Computed properties of Lu5FeAg4 (P4/mmm)

Lu5FeAg4 was built from Sc5NiAg4 (P4/mmm) by replacing Ni by Fe, then replacing Sc by Lu.

PBEsol: plane-wave DFT (our DFT code), gave the structure
HSE06: hybrid DFT (our DFT code), relaxed for itself
MACE-MPA-0: machine-learned potential, relaxed for itself

Computing times, on virtual CPUs of a shared AMD EPYC server
Method | k-points | One run
PBEsol (our DFT code) | 10×10×2 | 2.3 min on 1 CPU
r2SCAN (VASP) | 10×10×2 | not given
HSE06 (our DFT code) | 10×10×2 | 1.8 min on 16 CPUs
MACE-MPA-0 | n/a | under 1 s on 1 CPU
PBEsol+DMFT (w2dynamics) | 10×10×2 | not given
One run is the wall time to compute the 10-atom cell from scratch, at fixed geometry with those k-points, plus any analysis of its bands, orbitals and charges, which differs between methods. DMFT's k-points and times are for primitive cells, which can have fewer atoms, and one run covers its bands and all the iterations of its loop.

HSE06 tends to make a metal's bands too wide and its moments too large, so a GGA is often nearer to measurement. The density of states is a broadened average over interpolated bands, and can be 20% or more from the value at the Fermi level itself. The spins were started parallel, and another order may lie lower.

data_Lu5FeAg4
_symmetry_space_group_name_H-M 'P4/mmm'
_symmetry_Int_Tables_number 123
_cell_length_a 3.395
_cell_length_b 3.395
_cell_length_c 17.812
_cell_angle_alpha 90
_cell_angle_beta 90
_cell_angle_gamma 90
loop_
_atom_site_label
_atom_site_fract_x
_atom_site_fract_y
_atom_site_fract_z
Lu1 0 0 0
Lu2 0 0 0.2058
Lu3 0 0 0.4136
Fe1 0.5 0.5 0.5
Ag1 0.5 0.5 0.1023
Ag2 0.5 0.5 0.3088

Property | Method and value
Formation energy (eV/atom) | PBEsol gives −0.239, MACE-MPA-0 gives −0.275
Spin moment per atom (μB) | PBEsol gives 0.10, HSE06 gives 0.30
Volume per atom (Å³) | PBEsol gives 20.52, MACE-MPA-0 gives 21.95
Bulk modulus (GPa) | MACE-MPA-0 gives 66
Density of states at E_F (states/eV per atom) | PBEsol gives 0.83, HSE06 gives 0.46

It has no band gap in PBEsol, and the states at the Fermi level are mainly Lu d and Fe d. It has none in HSE06 either. Dynamical mean-field theory (PBEsol+DMFT in w2dynamics; U = 6.6 eV and J = 0.82 eV on Fe d; no 4f states) describes the paramagnet at 600 K. Such results depend on U and J. The paramagnet is a Fermi liquid. It has a mass enhancement of 1.2 and unscreened d moments of up to 0.8 μB.

At 0 K, MACE-MPA-0 finds no imaginary vibration in a supercell of 40 atoms.